Relaxed structures: InCrFBrCl

In InCrFBrCl, the spins of the Cr atoms were started parallel, alternating in sign from one plane of Cr to the next, or absent. Indices refer to the conventional cell of the ordered crystal (Pmm2). On the tetragonal axes of the simpler crystal in which Cl and Br aren't told apart, (001) is of the type {100}. The atoms, the lattice and the sizes of the moments relaxed in each state.

InCrFBrCl (Pmm2), spins ferromagnetic, unstable to distortion according to a learned potential, relaxed in r2SCAN (VASP):
{"group": "Pmm2", "cell": {"a": 3.959, "b": 5.332, "c": 10.566}, "sites": [["Br", "1c", 0.5, 0, 0.2475], ["Br", "1d", 0.5, 0.5, 0.5043], ["Cl", "1c", 0.5, 0, 0.7544], ["Cl", "1d", 0.5, 0.5, 0.9954], ["Cr", "1d", 0.5, 0.5, 0.2407], ["Cr", "1d", 0.5, 0.5, 0.758], ["F", "1b", 0, 0.5, 0.241], ["F", "1b", 0, 0.5, 0.7579], ["In", "1a", 0, 0, 0.5101], ["In", "1a", 0, 0, 0.9905]]}

InCrFBrCl (Pmm2), spins ferromagnetic, unstable to distortion according to a learned potential, relaxed in PBEsol (GPAW):
{"group": "Pmm2", "cell": {"a": 3.95, "b": 5.194, "c": 10.323}, "sites": [["Br", "1c", 0.5, 0, 0.2475], ["Br", "1d", 0.5, 0.5, 0.5017], ["Cl", "1c", 0.5, 0, 0.754], ["Cl", "1d", 0.5, 0.5, 0.9979], ["Cr", "1d", 0.5, 0.5, 0.241], ["Cr", "1d", 0.5, 0.5, 0.7581], ["F", "1b", 0, 0.5, 0.2412], ["F", "1b", 0, 0.5, 0.7577], ["In", "1a", 0, 0, 0.5083], ["In", "1a", 0, 0, 0.9925]]}

InCrFBrCl (Pmm2), spins alternating (001) planes, relaxed in r2SCAN (VASP):
{"group": "Pmm2", "cell": {"a": 3.938, "b": 5.317, "c": 10.722}, "sites": [["Br", "1c", 0.5, 0, 0.2484], ["Br", "1d", 0.5, 0.5, 0.5052], ["Cl", "1c", 0.5, 0, 0.7552], ["Cl", "1d", 0.5, 0.5, 0.9948], ["Cr", "1d", 0.5, 0.5, 0.2393], ["Cr", "1d", 0.5, 0.5, 0.7581], ["F", "1b", 0, 0.5, 0.2402], ["F", "1b", 0, 0.5, 0.7581], ["In", "1a", 0, 0, 0.5104], ["In", "1a", 0, 0, 0.9902]]}

InCrFBrCl (Pmm2), spins alternating (001) planes, relaxed in PBEsol (GPAW):
{"group": "Pmm2", "cell": {"a": 3.936, "b": 5.187, "c": 10.414}, "sites": [["Br", "1c", 0.5, 0, 0.2485], ["Br", "1d", 0.5, 0.5, 0.5053], ["Cl", "1c", 0.5, 0, 0.7551], ["Cl", "1d", 0.5, 0.5, 0.9944], ["Cr", "1d", 0.5, 0.5, 0.2393], ["Cr", "1d", 0.5, 0.5, 0.7582], ["F", "1b", 0, 0.5, 0.2403], ["F", "1b", 0, 0.5, 0.7579], ["In", "1a", 0, 0, 0.5087], ["In", "1a", 0, 0, 0.9922]]}

InCrFBrCl (Pmm2), no spin, relaxed in r2SCAN (VASP):
{"group": "Pmm2", "cell": {"a": 3.858, "b": 5.145, "c": 10.269}, "sites": [["Br", "1c", 0.5, 0, 0.2514], ["Br", "1d", 0.5, 0.5, 0.5006], ["Cl", "1c", 0.5, 0, 0.7542], ["Cl", "1d", 0.5, 0.5, 0.9981], ["Cr", "1d", 0.5, 0.5, 0.2382], ["Cr", "1d", 0.5, 0.5, 0.7581], ["F", "1b", 0, 0.5, 0.2395], ["F", "1b", 0, 0.5, 0.7572], ["In", "1a", 0, 0, 0.5088], ["In", "1a", 0, 0, 0.9939]]}

InCrFBrCl (Pmm2), no spin, relaxed in PBEsol (GPAW):
{"group": "Pmm2", "cell": {"a": 3.821, "b": 5.041, "c": 10.019}, "sites": [["Br", "1c", 0.5, 0, 0.2536], ["Br", "1d", 0.5, 0.5, 0.501], ["Cl", "1c", 0.5, 0, 0.7521], ["Cl", "1d", 0.5, 0.5, 0.9976], ["Cr", "1d", 0.5, 0.5, 0.2326], ["Cr", "1d", 0.5, 0.5, 0.763], ["F", "1b", 0, 0.5, 0.2371], ["F", "1b", 0, 0.5, 0.7595], ["In", "1a", 0, 0, 0.5087], ["In", "1a", 0, 0, 0.9948]]}
